Relaxed structures: ZrWTi3C5

One point defect at a time was put into ZrWTi3C5: C vacancy (site 1 of 5); W-on-Zr antisite. The perfect cell has 40 atoms. Its lattice was held, and the atoms relaxed.

A neutral C vacancy (site 1 of 5) in ZrWTi3C5 (R3m), 40-atom cell, relaxed in r2SCAN:
{"group": "R3m", "cell": {"a": 6.234, "c": 38.261}, "sites": [["C", "3a", 0, 0, 0.302], ["C", "3a", 0, 0, 0.4956], ["C", "3a", 0, 0, 0.7002], ["C", "3a", 0, 0, 0.9039], ["C", "9b", 0.0004, 0.5002, 0.0982], ["C", "9b", 0.0012, 0.5006, 0.7004], ["C", "9b", 0.1668, 0.3336, 0.2373], ["C", "9b", 0.1669, 0.3338, 0.6357], ["C", "9b", 0.1677, 0.3353, 0.8291], ["Ti", "3a", 0, 0, 0.4004], ["Ti", "3a", 0, 0, 0.6022], ["Ti", "3a", 0, 0, 0.7971], ["Ti", "9b", 0.0001, 0.5, 0.6019], ["Ti", "9b", 0.0146, 0.5073, 0.3977], ["Ti", "9b", 0.1728, 0.3456, 0.1317], ["W", "3a", 0, 0, 0.0016], ["W", "9b", 0.0064, 0.5032, 0.0013], ["Zr", "3a", 0, 0, 0.1989], ["Zr", "9b", 0.1673, 0.3347, 0.5334]]}

A neutral C vacancy (site 1 of 5) in ZrWTi3C5 (R3m), 40-atom cell, relaxed in PBEsol:
{"group": "R3m", "cell": {"a": 6.188, "c": 37.992}, "sites": [["C", "3a", 0, 0, 0.0045], ["C", "3a", 0, 0, 0.1981], ["C", "3a", 0, 0, 0.5961], ["C", "3a", 0, 0, 0.7996], ["C", "9b", 0.0001, 0.5, 0.5961], ["C", "9b", 0.0004, 0.5002, 0.1978], ["C", "9b", 0.0019, 0.5009, 0.0044], ["C", "9b", 0.1668, 0.3337, 0.7351], ["C", "9b", 0.1672, 0.3344, 0.1327], ["Ti", "3a", 0, 0, 0.0997], ["Ti", "3a", 0, 0, 0.7029], ["Ti", "3a", 0, 0, 0.8978], ["Ti", "9b", 0.0119, 0.506, 0.7017], ["Ti", "9b", 0.1668, 0.3336, 0.2314], ["Ti", "9b", 0.1737, 0.3475, 0.4355], ["W", "3a", 0, 0, 0.4983], ["W", "9b", 0.1689, 0.3377, 0.832], ["Zr", "3a", 0, 0, 0.3011], ["Zr", "9b", 0.0012, 0.5006, 0.3]]}

A neutral W-on-Zr antisite in ZrWTi3C5 (R3m), 40-atom cell, relaxed in r2SCAN:
{"group": "R3m", "cell": {"a": 6.234, "c": 38.261}, "sites": [["C", "3a", 0, 0, 0.0986], ["C", "3a", 0, 0, 0.3014], ["C", "3a", 0, 0, 0.4967], ["C", "3a", 0, 0, 0.6998], ["C", "3a", 0, 0, 0.9036], ["C", "9b", 0.0002, 0.5001, 0.6998], ["C", "9b", 0.0011, 0.5006, 0.3015], ["C", "9b", 0.0106, 0.5053, 0.9023], ["C", "9b", 0.1671, 0.3341, 0.4319], ["C", "9b", 0.1723, 0.3446, 0.8312], ["Ti", "3a", 0, 0, 0.3999], ["Ti", "3a", 0, 0, 0.6012], ["Ti", "3a", 0, 0, 0.7988], ["Ti", "9b", 0.0005, 0.5003, 0.798], ["Ti", "9b", 0.0007, 0.5004, 0.3999], ["Ti", "9b", 0.1675, 0.3349, 0.9351], ["W", "3a", 0, 0, 0.0007], ["W", "3a", 0, 0, 0.1986], ["W", "9b", 0.1669, 0.3337, 0.3339], ["Zr", "9b", 0.0002, 0.5001, 0.2]]}

A neutral W-on-Zr antisite in ZrWTi3C5 (R3m), 40-atom cell, relaxed in PBEsol:
{"group": "R3m", "cell": {"a": 6.188, "c": 37.992}, "sites": [["C", "3a", 0, 0, 0.0964], ["C", "3a", 0, 0, 0.2999], ["C", "3a", 0, 0, 0.5035], ["C", "3a", 0, 0, 0.6987], ["C", "3a", 0, 0, 0.9013], ["C", "9b", 0.0007, 0.5004, 0.9013], ["C", "9b", 0.0107, 0.5054, 0.5023], ["C", "9b", 0.1667, 0.3335, 0.6333], ["C", "9b", 0.1672, 0.3343, 0.032], ["C", "9b", 0.1719, 0.3438, 0.431], ["Ti", "3a", 0, 0, 0.2012], ["Ti", "3a", 0, 0, 0.3989], ["Ti", "3a", 0, 0, 0.6001], ["Ti", "9b", 0.0012, 0.5006, 0.3982], ["Ti", "9b", 0.167, 0.3339, 0.5353], ["Ti", "9b", 0.167, 0.334, 0.9334], ["W", "3a", 0, 0, 0.8011], ["W", "3a", 0, 0, 0.9993], ["W", "9b", 0.0004, 0.5002, 0.9994], ["Zr", "9b", 0.1667, 0.3335, 0.1334]]}
